Relaxed structures: HfNbNO3

Films of HfNbNO3 with (100) faces were cut to different thicknesses. Each has the bulk's composition, and bare surfaces. Indices refer to the conventional cell of the ordered crystal (P21). The in-plane lattice was held at the bulk's, and all atoms relaxed.

HfNbNO3 (P21), relaxed in r2SCAN (VASP):
{"group": "P2_1", "cell": {"a": 5.045, "b": 5.079, "c": 5.282, "beta": 99.15}, "sites": [["Hf", "2a", 0.2793, 0.9597, 0.465], ["N", "2a", 0.449, 0.2643, 0.2062], ["Nb", "2a", 0.2889, 0.5545, 0.9662], ["O", "2a", 0.059, 0.8021, 0.1071], ["O", "2a", 0.0695, 0.6665, 0.6088], ["O", "2a", 0.4462, 0.2538, 0.7217]]}

HfNbNO3 (P21), relaxed in PBEsol (Quantum ESPRESSO):
{"group": "P2_1", "cell": {"a": 5.032, "b": 5.077, "c": 5.262, "beta": 99.32}, "sites": [["Hf", "2a", 0.281, 0.96, 0.4636], ["N", "2a", 0.4465, 0.265, 0.2084], ["Nb", "2a", 0.2899, 0.5554, 0.9658], ["O", "2a", 0.0586, 0.8049, 0.1029], ["O", "2a", 0.0729, 0.662, 0.6068], ["O", "2a", 0.4446, 0.2537, 0.7262]]}

The (100) surface of HfNbNO3 (P21), 5.0 Å film, relaxed in r2SCAN (VASP):
12
Lattice="5.0791 0 0 0 5.2828 0 0 0 17.3686" pbc="T T F"
O 1.564 1.902 6.565
O 1.139 4.578 6.632
Nb 2.107 0.457 7.685
Hf 0.367 3.022 7.686
O 3.788 1.863 8.199
N 3.729 4.543 8.271
N 1.189 1.564 9.098
O 1.248 4.244 9.169
Nb 4.646 0.367 9.683
Hf 2.907 3.085 9.683
O 3.679 1.529 10.737
O 4.104 4.205 10.804

The (100) surface of HfNbNO3 (P21), 5.0 Å film, relaxed in PBEsol (Quantum ESPRESSO):
12
Lattice="5.0773 0 0 0 5.2624 0 0 0 17.3686" pbc="T T F"
O 1.577 1.892 6.578
O 1.141 4.564 6.628
Nb 2.104 0.448 7.703
Hf 0.362 3.014 7.69
O 3.783 1.827 8.201
N 3.722 4.508 8.258
N 1.183 1.575 9.111
O 1.245 4.257 9.168
Nb 4.643 0.373 9.666
Hf 2.9 3.069 9.679
O 3.68 1.519 10.741
O 4.115 4.191 10.791

The (100) surface of HfNbNO3 (P21), 9.9 Å film, relaxed in r2SCAN (VASP):
24
Lattice="5.0791 0 0 0 5.2828 0 0 0 22.322" pbc="T T F"
O 1.59 1.902 6.548
O 1.178 4.563 6.565
Nb 2.128 0.433 7.648
Hf 0.335 3.027 7.645
O 3.778 1.855 8.291
N 3.765 4.56 8.331
N 1.152 1.567 9.015
O 1.252 4.258 9.047
Nb 4.746 0.378 9.699
Hf 2.794 3.043 9.759
O 3.508 1.32 10.805
O 4.24 3.981 10.812
O 0.968 0.328 11.517
O 1.7 2.95 11.51
Nb 2.206 1.27 12.623
Hf 0.254 3.888 12.563
N 3.692 0.081 13.307
O 3.792 2.673 13.275
N 1.225 2.371 13.991
O 1.238 5.076 14.031
Nb 4.667 1.215 14.674
Hf 2.874 3.904 14.677
O 3.718 2.368 15.757
O 4.129 5.029 15.774

The (100) surface of HfNbNO3 (P21), 9.9 Å film, relaxed in PBEsol (Quantum ESPRESSO):
24
Lattice="5.0773 0 0 0 5.2624 0 0 0 22.322" pbc="T T F"
O 1.602 1.882 6.57
O 1.188 4.537 6.573
Nb 2.127 0.419 7.676
Hf 0.33 3.012 7.657
O 3.777 1.808 8.297
N 3.758 4.515 8.331
N 1.147 1.569 9.036
O 1.247 4.258 9.062
Nb 4.741 0.373 9.7
Hf 2.792 3.021 9.755
O 3.494 1.295 10.814
O 4.251 3.957 10.805
O 0.955 0.347 11.508
O 1.712 2.947 11.517
Nb 2.203 1.269 12.622
Hf 0.253 3.883 12.567
N 3.686 0.073 13.286
O 3.785 2.646 13.26
N 1.219 2.389 13.991
O 1.238 5.096 14.025
Nb 4.666 1.223 14.646
Hf 2.869 3.893 14.665
O 3.727 2.367 15.749
O 4.14 5.022 15.752

The (100) surface of HfNbNO3 (P21), 14.9 Å film, relaxed in r2SCAN (VASP):
36
Lattice="5.0791 0 0 0 5.2828 0 0 0 27.2754" pbc="T T F"
O 1.601 1.911 6.531
O 1.177 4.571 6.544
Nb 2.133 0.437 7.629
Hf 0.336 3.032 7.625
O 3.785 1.861 8.291
N 3.766 4.569 8.316
N 1.158 1.572 8.994
O 1.248 4.263 9.025
Nb 4.756 0.388 9.684
Hf 2.783 3.05 9.749
O 3.524 1.333 10.814
O 4.224 3.995 10.799
O 0.988 0.318 11.465
O 1.705 2.954 11.494
Hf 0.218 3.886 12.544
Nb 2.24 1.248 12.589
N 3.729 0.105 13.378
O 3.788 2.665 13.352
N 1.189 2.368 13.897
O 1.248 5.09 13.924
Nb 4.78 1.225 14.687
Hf 2.757 3.87 14.732
O 3.528 2.154 15.811
O 4.244 4.801 15.782
O 0.984 1.14 16.462
O 1.684 3.761 16.476
Hf 0.244 4.706 17.526
Nb 2.217 2.084 17.592
N 3.698 0.9 18.282
O 3.788 3.493 18.25
O 1.245 0.611 18.984
N 1.227 3.186 18.96
Nb 4.672 2.035 19.647
Hf 2.875 4.723 19.65
O 4.141 0.561 20.744
O 3.717 3.184 20.731

The (100) surface of HfNbNO3 (P21), 14.9 Å film, relaxed in PBEsol (Quantum ESPRESSO):
36
Lattice="5.0773 0 0 0 5.2624 0 0 0 27.2754" pbc="T T F"
O 1.613 1.884 6.562
O 1.186 4.537 6.562
Hf 0.331 3.01 7.646
Nb 2.132 0.415 7.665
O 3.784 1.805 8.305
N 3.76 4.515 8.323
N 1.154 1.565 9.024
O 1.243 4.253 9.048
Nb 4.752 0.374 9.693
Hf 2.783 3.018 9.753
O 3.511 1.299 10.829
O 4.239 3.96 10.797
O 0.976 0.329 11.467
O 1.721 2.945 11.513
Nb 2.236 1.242 12.597
Hf 0.215 3.875 12.555
O 3.785 2.628 13.346
N 3.723 0.089 13.366
N 1.185 2.374 13.909
O 1.247 5.097 13.93
Nb 4.774 1.221 14.679
Hf 2.754 3.85 14.72
O 3.514 2.134 15.808
O 4.259 4.78 15.763
O 0.972 1.164 16.447
O 1.7 3.765 16.479
Hf 0.244 4.707 17.523
Nb 2.213 2.089 17.582
O 3.782 3.472 18.227
N 3.693 0.898 18.252
O 1.245 0.657 18.971
N 1.221 3.21 18.952
Nb 4.671 2.048 19.611
Hf 2.869 4.715 19.629
O 4.152 0.579 20.714
O 3.724 3.188 20.713
